Orthorhombic AgCu4CoSn2 from first principles

AgCu4CoSn2 was derived from AgCu4NiSn2 (Pmm2; itself made from Cu3Sn by substitution) by replacing Ni by Co. The last r2SCAN run on this cell left a force of 0.09 eV/Å and a stress of 1.0 GPa, so it isn't at rest in the electronic state that this run found.

VASP relaxed the cell in r2SCAN, with PBE PAW potentials (Co, Cu, Ag, Sn_d), a 500 eV cutoff, Gaussian smearing of 0.1 eV. A copy was also relaxed with PBEsol (VASP) and the machine-learned potential PET-OMat-S.

Computing times, on virtual CPUs of a shared Intel Xeon server
Method | k-points | One run
r2SCAN (VASP) | 8×7×8 | not given
r2SCAN (GPAW) | 8×7×8 | 25 min on 8 CPUs
PBEsol (VASP) | 8×7×8 | not given
PET-OMat-S | n/a | under 1 s on 1 CPU
One run is the wall time to compute the 8-atom cell from scratch, at fixed geometry with those k-points, plus any analysis of its bands, orbitals and charges, which differs between methods.

r2SCAN tends to overstate a metal's moments. The density of states is a broadened average over interpolated bands, and can be 20% or more from the value at the Fermi level itself. The spins were started parallel, and another order may lie lower.

The crystal is orthorhombic (Pmm2). Its primitive cell in POSCAR format:
AgCu4CoSn2
1.0
0 4.3033 0
5.6882 0 0
0 0 -4.8796
Co Cu Ag Sn
1 4 1 2
Direct
0.5 0 0.3292
0 0.7729 0.1574
0.5 0.7736 0.8514
0 0.2271 0.1574
0.5 0.2264 0.8514
0 0.5 0.6983
0.5 0.5 0.3007
0 0 0.6542

Formation energy (eV/atom): r2SCAN gives 0.129, PBEsol gives 0.052, PET-OMat-S gives 0.075
Spin moment per atom (μB): r2SCAN gives 0.21, PBEsol gives 0.07
Volume per atom (Å³): r2SCAN gives 14.93, PBEsol gives 14.28, PET-OMat-S gives 14.98
Bulk modulus (GPa): PET-OMat-S gives 105
Density of states at E_F (states/eV per atom): r2SCAN gives 0.48, PBEsol gives 0.55

It has no band gap in r2SCAN.

At 0 K, PET-OMat-S finds it unstable, with imaginary vibration in a supercell of 64 atoms (down to 33i cm⁻¹). In r2SCAN it is unstable against its elements.